Computed properties of Ca3Ni8In (R3m)

The starting structure is a calculated one from the Alexandria database (agm003586100).

Method
Structure relaxed by PBEsol in our DFT code. Also run on that structure: r2SCAN (VASP) and the hybrid HSE06 (our DFT code). Relaxed separately: the machine-learned potential SevenNet-0.

Computing times, on virtual CPUs of a shared AMD EPYC server
Method | k-points | One run
PBEsol (our DFT code) | 7×7×7 | 1.7 min on 1 CPU
r2SCAN (VASP) | 7×7×7 | not given
OFR2 (VASP) | 7×7×7 | not given
HSE06 (our DFT code) | 7×7×7 | 2.4 min on 12 CPUs
HISS (our DFT code) | 7×7×7 | 98 s on 12 CPUs
SevenNet-0 | n/a | under 1 s on 1 CPU
PBEsol+DMFT (w2dynamics) | 8×8×8 | not given
One run is the wall time to compute the 12-atom cell from scratch, at fixed geometry with those k-points, plus any analysis of its bands, orbitals and charges, which differs between methods. DMFT's k-points and times are for primitive cells, which can have fewer atoms, and one run covers its bands and all the iterations of its loop.

The properties listed below are for a state with no moment on Ni. HSE06 tends to make a metal's bands too wide and its moments too large, so a GGA is often nearer to measurement. The density of states is a broadened average over interpolated bands, and can be 20% or more from the value at the Fermi level itself.

Structure
The crystal is trigonal (R3m). Its primitive cell in extended XYZ format, in Å:
12
Lattice="-4.9439 0 0 2.4719 -4.2815 0 2.4719 1.4272 8.1035" pbc="T T T"
Ca 0 -2.854 8.1
Ca 0 -2.854 5.034
Ca -2.472 -1.427 3.999
Ni 0 -2.854 0.49
Ni 0 0 4.531
Ni 1.246 -3.574 2.461
Ni -1.246 -3.574 2.461
Ni 0 -1.416 2.461
Ni 1.216 -0.702 6.6
Ni -1.216 -0.702 6.6
Ni 2.472 -2.877 6.6
In -2.472 -1.427 0.999

Stability
At 0 K, PBEsol finds no imaginary vibration at the zone centre.

Properties
Property | Method and value
Formation energy (eV/atom) | PBEsol gives −0.195, SevenNet-0 gives −0.210
Bulk modulus (GPa) | PBEsol gives 118, SevenNet-0 gives 111
Density of states within 0.4 eV of E_F (states/eV per atom) | PBEsol gives 0.87, r2SCAN gives 0.79, HSE06 gives 0.48
Shear modulus (GPa) | PBEsol gives 54, SevenNet-0 gives 37